Relaxed structures: Ti6CN2O3

Films of Ti6CN2O3 with (100) faces were cut to different thicknesses. Each has the bulk's composition, and bare surfaces. Indices refer to the conventional cell of the ordered crystal (C2/m). The in-plane lattice was held at the bulk's, and all atoms relaxed.

Ti6CN2O3 (C2/m), relaxed in PBEsol:
{"group": "C2/m", "cell": {"a": 13.131, "b": 2.993, "c": 6.029, "beta": 104.01}, "sites": [["C", "2a", 0, 0, 0], ["N", "4i", 0.1665, 0.5, 0.3326], ["O", "2c", 0, 0, 0.5], ["O", "4i", 0.1663, 0.5, 0.8321], ["Ti", "4i", 0.005, 0.5, 0.2377], ["Ti", "4i", 0.1609, 0, 0.0968], ["Ti", "4i", 0.1727, 0, 0.5678]]}

Ti6CN2O3 (C2/m), relaxed in r2SCAN+D3(BJ)-ATM:
{"group": "C2/m", "cell": {"a": 13.184, "b": 3.006, "c": 6.053, "beta": 103.88}, "sites": [["C", "2a", 0, 0, 0], ["N", "4i", 0.1663, 0.5, 0.3325], ["O", "2c", 0, 0, 0.5], ["O", "4i", 0.1667, 0.5, 0.832], ["Ti", "4i", 0.0049, 0.5, 0.2367], ["Ti", "4i", 0.1604, 0, 0.0968], ["Ti", "4i", 0.173, 0, 0.5675]]}

The (100) surface of Ti6CN2O3 (C2/m), 6.4 Å film, relaxed in r2SCAN:
12
Lattice="3.0142 0 0 0 6.0695 0 0 0 17.404" pbc="T T F"
N 0 3.069 6.448
O 0 0.022 6.557
Ti 1.507 1.662 6.696
Ti 1.507 4.433 6.701
Ti 0 0.15 8.738
C 1.507 1.602 8.702
Ti 0 3.054 8.666
O 1.507 4.636 8.702
Ti 1.507 1.542 10.708
Ti 1.507 4.84 10.703
O 0 3.181 10.847
N 0 0.134 10.956

The (100) surface of Ti6CN2O3 (C2/m), 6.4 Å film, relaxed in PBEsol:
12
Lattice="2.9926 0 0 0 6.0284 0 0 0 17.404" pbc="T T F"
O 0 0.044 6.536
N 0 3.065 6.479
Ti 1.496 1.657 6.709
Ti 1.496 4.437 6.73
Ti 0 0.141 8.722
C 1.496 1.591 8.702
Ti 0 3.04 8.682
O 1.496 4.605 8.702
Ti 1.496 1.524 10.695
Ti 1.496 4.773 10.674
N 0 0.117 10.925
O 0 3.138 10.868

The (100) surface of Ti6CN2O3 (C2/m), 6.4 Å film, relaxed in r2SCAN+D3(BJ)-ATM:
12
Lattice="3.0063 0 0 0 6.0536 0 0 0 17.404" pbc="T T F"
N 0 3.061 6.45
O 0 0.022 6.556
Ti 1.503 1.655 6.699
Ti 1.503 4.425 6.704
Ti 0 0.147 8.738
C 1.503 1.598 8.702
Ti 0 3.048 8.666
O 1.503 4.624 8.702
Ti 1.503 1.54 10.705
Ti 1.503 4.824 10.7
O 0 3.173 10.848
N 0 0.134 10.954

The (100) surface of Ti6CN2O3 (C2/m), 12.8 Å film, relaxed in r2SCAN:
24
Lattice="3.0142 0 0 0 6.0695 0 0 0 23.7809" pbc="T T F"
N 0 3.063 6.414
O 0 0.002 6.543
Ti 1.507 1.665 6.647
Ti 1.507 4.438 6.686
Ti 0 3.035 8.601
Ti 0 0.159 8.726
C 1.507 1.584 8.667
O 1.507 4.618 8.728
Ti 1.507 1.531 10.726
N 0 0.124 10.818
O 0 3.145 10.834
Ti 1.507 4.784 10.902
Ti 0 0.021 12.879
O 1.507 1.66 12.947
N 1.507 4.681 12.963
Ti 0 3.274 13.055
O 0 0.187 15.053
C 0 3.221 15.114
Ti 1.507 4.646 15.055
Ti 1.507 1.77 15.18
Ti 0 0.367 17.095
Ti 0 3.14 17.134
O 1.507 4.803 17.238
N 1.507 1.742 17.367

The (100) surface of Ti6CN2O3 (C2/m), 12.8 Å film, relaxed in PBEsol:
24
Lattice="2.9926 0 0 0 6.0284 0 0 0 23.7809" pbc="T T F"
N 0 3.052 6.466
O 0 0.016 6.552
Ti 1.496 1.655 6.681
Ti 1.496 4.432 6.734
Ti 0 3.017 8.635
Ti 0 0.144 8.744
C 1.496 1.573 8.689
O 1.496 4.579 8.756
Ti 1.496 1.521 10.738
N 0 0.121 10.823
O 0 3.119 10.837
Ti 1.496 4.746 10.908
Ti 0 0.026 12.873
O 1.496 1.653 12.944
Ti 0 3.252 13.043
N 1.496 4.651 12.958
O 0 0.193 15.025
Ti 1.496 4.628 15.037
Ti 1.496 1.756 15.146
C 0 3.2 15.092
Ti 0 0.341 17.047
Ti 0 3.117 17.1
O 1.496 4.757 17.229
N 1.496 1.72 17.314

The (100) surface of Ti6CN2O3 (C2/m), 12.8 Å film, relaxed in r2SCAN+D3(BJ)-ATM:
24
Lattice="3.0063 0 0 0 6.0536 0 0 0 23.7809" pbc="T T F"
N 0 3.056 6.424
O 0 0.003 6.549
Ti 1.503 1.658 6.658
Ti 1.503 4.43 6.699
Ti 0 3.029 8.61
Ti 0 0.155 8.735
C 1.503 1.58 8.674
O 1.503 4.606 8.74
Ti 1.503 1.529 10.73
N 0 0.124 10.819
O 0 3.138 10.833
Ti 1.503 4.77 10.907
Ti 0 0.023 12.874
O 1.503 1.654 12.947
N 1.503 4.668 12.962
Ti 0 3.263 13.051
O 0 0.187 15.041
Ti 1.503 4.637 15.046
C 0 3.212 15.106
Ti 1.503 1.764 15.171
Ti 0 0.362 17.082
Ti 0 3.135 17.123
O 1.503 4.789 17.231
N 1.503 1.737 17.357

The (100) surface of Ti6CN2O3 (C2/m), 19.1 Å film, relaxed in r2SCAN:
36
Lattice="3.0142 0 0 0 6.0695 0 0 0 30.1578" pbc="T T F"
N 0 3.069 6.4
O 0 0.008 6.524
Ti 1.507 1.669 6.633
Ti 1.507 4.443 6.674
Ti 0 3.04 8.588
Ti 0 0.162 8.707
C 1.507 1.589 8.651
O 1.507 4.622 8.716
Ti 1.507 1.533 10.71
N 0 0.127 10.799
O 0 3.152 10.807
Ti 1.507 4.789 10.893
Ti 0 0.028 12.866
O 1.507 1.655 12.934
N 1.507 4.692 12.946
Ti 0 3.281 13.019
Ti 1.507 4.623 15.011
O 0 0.169 15.079
Ti 1.507 1.784 15.146
C 0 3.203 15.079
Ti 0 3.126 17.138
N 1.507 1.715 17.212
O 1.507 4.752 17.224
Ti 0 0.309 17.292
Ti 1.507 1.618 19.265
N 0 0.21 19.359
O 0 3.255 19.351
Ti 1.507 4.874 19.448
O 1.507 1.784 21.442
Ti 0 0.175 21.451
C 1.507 4.818 21.507
Ti 0 3.367 21.57
Ti 1.507 1.964 23.484
Ti 1.507 4.738 23.525
O 0 0.329 23.634
N 0 3.338 23.758

The (100) surface of Ti6CN2O3 (C2/m), 19.1 Å film, relaxed in PBEsol:
36
Lattice="2.9926 0 0 0 6.0284 0 0 0 30.1578" pbc="T T F"
O 0 0.02 6.548
N 0 3.055 6.477
Ti 1.496 1.654 6.691
Ti 1.496 4.437 6.747
Ti 0 3.015 8.648
Ti 0 0.139 8.743
C 1.496 1.57 8.695
O 1.496 4.576 8.77
Ti 1.496 1.515 10.742
N 0 0.116 10.831
O 0 3.114 10.834
Ti 1.496 4.742 10.921
Ti 0 0.024 12.892
O 1.496 1.639 12.953
Ti 0 3.251 13.025
N 1.496 4.653 12.959
Ti 1.496 4.601 15.009
O 0 0.167 15.079
Ti 1.496 1.762 15.149
C 0 3.182 15.079
Ti 0 3.113 17.133
N 1.496 1.711 17.199
O 1.496 4.724 17.205
Ti 0 0.311 17.266
Ti 1.496 1.622 19.237
N 0 0.219 19.327
O 0 3.249 19.323
Ti 1.496 4.848 19.416
Ti 0 0.196 21.414
O 1.496 1.787 21.388
Ti 0 3.349 21.51
C 1.496 4.794 21.463
Ti 1.496 1.926 23.411
Ti 1.496 4.71 23.467
O 0 0.315 23.61
N 0 3.308 23.68

The (100) surface of Ti6CN2O3 (C2/m), 19.1 Å film, relaxed in r2SCAN+D3(BJ)-ATM:
36
Lattice="3.0063 0 0 0 6.0536 0 0 0 30.1578" pbc="T T F"
N 0 3.066 6.418
O 0 0.014 6.537
Ti 1.503 1.667 6.651
Ti 1.503 4.44 6.693
Ti 0 3.038 8.605
Ti 0 0.163 8.723
C 1.503 1.589 8.666
O 1.503 4.614 8.733
Ti 1.503 1.534 10.721
N 0 0.13 10.81
O 0 3.147 10.817
Ti 1.503 4.777 10.902
Ti 0 0.031 12.873
O 1.503 1.652 12.939
Ti 0 3.272 13.023
N 1.503 4.681 12.951
Ti 1.503 4.613 15.012
O 0 0.168 15.079
Ti 1.503 1.777 15.146
C 0 3.195 15.079
Ti 0 3.118 17.135
N 1.503 1.709 17.207
O 1.503 4.738 17.219
Ti 0 0.305 17.285
N 0 0.206 19.347
Ti 1.503 1.613 19.255
O 0 3.243 19.341
Ti 1.503 4.856 19.437
Ti 0 0.173 21.434
O 1.503 1.776 21.425
C 1.503 4.801 21.492
Ti 0 3.352 21.553
Ti 1.503 1.95 23.465
Ti 1.503 4.723 23.507
O 0 0.322 23.621
N 0 3.324 23.74
